Relaxed structures: CsMnCl3

One point defect at a time was put into CsMnCl3: Cl vacancy (site 1 of 3); Mn vacancy (site 3 of 3); Cs vacancy (site 3 of 3). The perfect cell has 30 atoms. Its lattice was held, and the atoms relaxed.

A neutral Cl vacancy (site 1 of 3) in CsMnCl3 (R3m), 30-atom cell, spin-polarized, relaxed in PBEsol (VASP):
29
Lattice="3.5909 6.2196 0 -3.5909 6.2196 0 -3.5909 -2.0732 17.8216" pbc="T T T"
Cl -1.746 3.029 0.159
Cl -1.845 9.248 0.159
Mn 0 4.338 1.265
Cl -1.659 5.028 2.929
Cl 1.659 5.028 2.929
Cs 0 8.281 3.097
Mn 0 4.368 4.668
Cl -1.697 3.105 5.859
Cl -1.893 9.324 5.859
Cs -3.591 6.14 6.08
Cl 0 6.272 6.061
Mn 0 4.123 7.447
Cs -3.591 2.055 8.95
Cl -1.8 5.131 8.9
Cl -3.591 8.252 8.869
Cl -1.791 11.35 8.9
Mn -3.591 6.202 10.271
Cl -1.705 0.989 11.834
Cl -1.886 7.209 11.834
Cs 0 4.146 11.852
Cl -3.591 4.243 11.853
Mn -3.591 6.226 13.346
Cs -3.591 2.089 14.702
Cl -5.313 5.274 14.909
Cl -1.868 5.274 14.909
Cl -3.591 8.239 14.94
Mn -3.591 6.275 16.387
Cs -3.591 10.307 17.663
Cl -3.591 4.211 17.775

A neutral Mn vacancy (site 3 of 3) in CsMnCl3 (R3m), 30-atom cell, spin-polarized, relaxed in PBEsol (VASP):
29
Lattice="3.5909 6.2196 0 -3.5909 6.2196 0 -3.5909 -2.0732 17.8216" pbc="T T T"
Mn 0 4.146 1.56
Cl 0 2.181 2.712
Cl -1.702 5.129 2.712
Cl 1.702 5.129 2.712
Cs 0 8.293 3.09
Cs -3.591 6.22 5.862
Cl -1.704 3.163 6.198
Cl 0 6.114 6.198
Cl -1.887 9.382 6.198
Mn 0 4.146 7.358
Cs -3.591 2.073 8.909
Cl 0 2.125 8.945
Cl -1.75 5.157 8.945
Cl 1.75 5.157 8.945
Mn -3.591 6.22 10.229
Cl -1.684 0.972 11.854
Cs 0 4.146 11.9
Cl -3.591 4.275 11.854
Cl -1.907 7.192 11.854
Mn -3.591 6.22 13.34
Cs -3.591 2.073 14.835
Cl -5.265 5.253 14.876
Cl -1.916 5.253 14.876
Cl -3.591 8.153 14.876
Mn -3.591 6.22 16.53
Cl -5.34 1.063 17.792
Cl -1.842 1.063 17.792
Cl -3.591 4.093 17.792
Cs 0 4.146 17.808

A neutral Cs vacancy (site 3 of 3) in CsMnCl3 (R3m), 30-atom cell, spin-polarized, relaxed in PBEsol (VASP):
29
Lattice="3.5909 6.2196 0 -3.5909 6.2196 0 -3.5909 -2.0732 17.8216" pbc="T T T"
Mn 0 4.146 1.285
Cs 0 8.293 2.846
Cl 0 2.221 2.985
Cl -1.668 5.109 2.985
Cl 1.668 5.109 2.985
Mn 0 4.146 4.387
Cs -3.591 6.22 5.821
Cl -1.675 3.179 5.957
Cl 0 6.08 5.957
Cl -1.916 9.399 5.957
Mn 0 4.146 7.556
Cl -5.385 5.184 8.914
Cl -1.797 5.184 8.914
Cl -3.591 8.291 8.914
Cs 0 8.293 8.899
Mn -3.591 6.22 10.295
Cl -1.682 0.971 11.867
Cl -3.591 4.277 11.867
Cl -1.908 7.191 11.867
Cs 0 4.146 12.008
Mn -3.591 6.22 13.403
Cl -5.251 5.261 14.843
Cl -1.931 5.261 14.843
Cl -3.591 8.136 14.843
Cs -3.591 2.073 14.977
Mn -3.591 6.22 16.556
Cl -3.591 4.149 17.814
Cl -5.384 7.255 17.814
Cl -1.797 7.255 17.814
